Relaxed structures: Co4Al3Fe

One point defect at a time was put into Co4Al3Fe: Fe vacancy; Co vacancy; Al-on-Co antisite. The perfect cell has 32 atoms. Its lattice was held, and the atoms relaxed.

A neutral Fe vacancy in Co4Al3Fe (Im-3m), 32-atom cell, spin-polarized, relaxed in PBE (VASP):
{"group": "Fm-3m", "cell": {"a": 11.393}, "sites": [["Al", "24d", 0, 0.25, 0.25], ["Al", "24e", 0, 0, 0.2526], ["Co", "32f", 0.1244, 0.1244, 0.1244], ["Co", "32f", 0.1255, 0.1255, 0.3745], ["Fe", "4a", 0, 0, 0], ["Fe", "8c", 0.25, 0.25, 0.25]]}

A neutral Al-on-Co antisite in Co4Al3Fe (Im-3m), 32-atom cell, spin-polarized, relaxed in PBE (VASP):
{"group": "R-3m", "cell": {"a": 8.056, "c": 19.732}, "sites": [["Al", "3b", 0, 0, 0.5], ["Al", "18h", 0.0023, 0.5011, 0.6255], ["Al", "18h", 0.0143, 0.5072, 0.8766], ["Co", "3a", 0, 0, 0], ["Co", "6c", 0, 0, 0.2529], ["Co", "9d", 0, 0.5, 0.5], ["Co", "9e", 0, 0.5, 0], ["Co", "18h", 0.0043, 0.5022, 0.2487], ["Fe", "6c", 0, 0, 0.1247], ["Fe", "6c", 0, 0, 0.3753]]}
